Relaxed structures: Ru2B3

Biaxial strain was applied to Ru2B3 in the (10-10) plane. Positive strain is tensile. The atoms and the rest of the lattice relaxed, so that the only stress is the imposed one.

Ru2B3 (P63/mmc), relaxed in vdW-DF2 (SIESTA):
{"group": "P6_3/mmc", "cell": {"a": 2.991, "c": 13.06}, "sites": [["B", "2d", "1/3", "2/3", 0.75], ["B", "4f", "1/3", "2/3", 0.5298], ["Ru", "4f", "1/3", "2/3", 0.1399]]}

Ru2B3 (P63/mmc), -1% biaxial strain in the (10-10) plane, relaxed in r2SCAN (VASP):
{"group": "Cmcm", "cell": {"a": 2.88, "b": 5.079, "c": 12.657}, "sites": [["B", "4c", 0, 0.3347, 0.25], ["B", "8f", 0, 0.3345, 0.0308], ["Ru", "8f", 0, 0.3336, 0.6401]]}

Ru2B3 (P63/mmc), -1% biaxial strain in the (10-10) plane, relaxed in LDA (VASP):
{"group": "Cmcm", "cell": {"a": 2.849, "b": 5.024, "c": 12.566}, "sites": [["B", "4c", 0, 0.3346, 0.25], ["B", "8f", 0, 0.3345, 0.0309], ["Ru", "8f", 0, 0.3337, 0.6403]]}

Ru2B3 (P63/mmc), +1% biaxial strain in the (10-10) plane, relaxed in r2SCAN (VASP):
{"group": "Cmcm", "cell": {"a": 2.938, "b": 5.002, "c": 12.912}, "sites": [["B", "4c", 0, 0.3321, 0.25], ["B", "8f", 0, 0.3322, 0.0304], ["Ru", "8f", 0, 0.3332, 0.6398]]}

Ru2B3 (P63/mmc), +1% biaxial strain in the (10-10) plane, relaxed in LDA (VASP):
{"group": "Cmcm", "cell": {"a": 2.906, "b": 4.944, "c": 12.82}, "sites": [["B", "4c", 0, 0.3321, 0.25], ["B", "8f", 0, 0.3321, 0.0305], ["Ru", "8f", 0, 0.333, 0.64]]}

Ru2B3 (P63/mmc), +2% biaxial strain in the (10-10) plane, relaxed in r2SCAN (VASP):
{"group": "Cmcm", "cell": {"a": 2.967, "b": 4.965, "c": 13.04}, "sites": [["B", "4c", 0, 0.331, 0.25], ["B", "8f", 0, 0.3311, 0.0302], ["Ru", "8f", 0, 0.3332, 0.6397]]}

Ru2B3 (P63/mmc), +2% biaxial strain in the (10-10) plane, relaxed in LDA (VASP):
{"group": "Cmcm", "cell": {"a": 2.935, "b": 4.906, "c": 12.947}, "sites": [["B", "4c", 0, 0.3309, 0.25], ["B", "8f", 0, 0.331, 0.0303], ["Ru", "8f", 0, 0.3329, 0.6399]]}

Ru2B3 (P63/mmc), +2% biaxial strain in the (10-10) plane, relaxed in vdW-DF2 (SIESTA):
{"group": "Cmcm", "cell": {"a": 3.051, "b": 5.109, "c": 13.318}, "sites": [["B", "4c", 0, 0.3308, 0.25], ["B", "8f", 0, 0.3313, 0.0292], ["Ru", "8f", 0, 0.3336, 0.6396]]}

Ru2B3 (P63/mmc), +2% biaxial strain in the (10-10) plane, other dimensions held, relaxed in r2SCAN (VASP):
{"group": "Cmcm", "cell": {"a": 2.967, "b": 5.039, "c": 13.04}, "sites": [["B", "4c", 0, 0.332, 0.25], ["B", "8f", 0, 0.3321, 0.0303], ["Ru", "8f", 0, 0.3333, 0.6396]]}

Ru2B3 (P63/mmc), +2% biaxial strain in the (10-10) plane, other dimensions held, relaxed in LDA (VASP):
{"group": "Cmcm", "cell": {"a": 2.935, "b": 4.984, "c": 12.947}, "sites": [["B", "4c", 0, 0.332, 0.25], ["B", "8f", 0, 0.3321, 0.0305], ["Ru", "8f", 0, 0.3331, 0.6398]]}
